Relaxed structures: BaPbTi2O6

In BaPbTi2O6, every Ti atom was replaced by Zr or Sn. Each began in the structure of BaPbTi2O6, and the atoms and the lattice relaxed within its symmetry.

BaPbTi2O6 (I4mm), relaxed in revTPSS (VASP):
{"group": "I4mm", "cell": {"a": 5.612, "c": 8.015}, "sites": [["Ba", "2a", 0, 0, 0.0231], ["O", "4b", 0, 0.5, 0.0132], ["O", "8c", 0.2458, 0.2458, 0.7604], ["Pb", "2a", 0, 0, 0.5449], ["Ti", "4b", 0, 0.5, 0.2772]]}

BaPbZr2O6 (I4mm), relaxed in revTPSS (VASP):
{"group": "I4mm", "cell": {"a": 5.915, "c": 8.465}, "sites": [["Ba", "2a", 0, 0, 0.0286], ["O", "4b", 0, 0.5, 0.015], ["O", "8c", 0.241, 0.241, 0.7522], ["Pb", "2a", 0, 0, 0.5701], ["Zr", "4b", 0, 0.5, 0.2762]]}

BaPbSn2O6 (I4mm), relaxed in revTPSS (VASP):
{"group": "I4mm", "cell": {"a": 5.83, "c": 8.259}, "sites": [["Ba", "2a", 0, 0, 0.023], ["O", "4b", 0, 0.5, 0.0187], ["O", "8c", 0.2393, 0.2393, 0.7563], ["Pb", "2a", 0, 0, 0.5604], ["Sn", "4b", 0, 0.5, 0.2721]]}

BaPbSn2O6 (I4mm), held on the lattice of BaPbTi2O6, relaxed in PBEsol (VASP):
{"group": "I4mm", "cell": {"a": 5.552, "c": 8.162}, "sites": [["Ba", "2a", 0, 0, 0.0226], ["O", "4b", 0, 0.5, 0.0204], ["O", "8c", 0.2434, 0.2434, 0.758], ["Pb", "2a", 0, 0, 0.5454], ["Sn", "4b", 0, 0.5, 0.2747]]}

BaPbSn2O6 (I4mm), held on the lattice of BaPbTi2O6, relaxed in revTPSS (VASP):
{"group": "I4mm", "cell": {"a": 5.611, "c": 8.015}, "sites": [["Ba", "2a", 0, 0, 0.0216], ["O", "4b", 0, 0.5, 0.0202], ["O", "8c", 0.2429, 0.2429, 0.7597], ["Pb", "2a", 0, 0, 0.544], ["Sn", "4b", 0, 0.5, 0.2728]]}
